Relaxed structures: AlBNSb

In AlBNSb, every Al atom was replaced by Ga or In. Each began in the structure of AlBNSb, and the atoms and the lattice relaxed within its symmetry.

AlBNSb (P-6m2), relaxed in PBE+D3(BJ) (VASP):
{"group": "P-6m2", "cell": {"a": 3.479, "c": 6.121}, "sites": [["Al", "1b", 0, 0, 0.5], ["B", "1a", 0, 0, 0], ["N", "1f", "2/3", "1/3", 0.5], ["Sb", "1c", "1/3", "2/3", 0]]}

GaBNSb (P-6m2), held on the lattice of AlBNSb, relaxed in PBE+D3(BJ) (VASP):
{"group": "P-6m2", "cell": {"a": 3.479, "c": 6.121}, "sites": [["B", "1a", 0, 0, 0], ["Ga", "1b", 0, 0, 0.5], ["N", "1f", "2/3", "1/3", 0.5], ["Sb", "1c", "1/3", "2/3", 0]]}
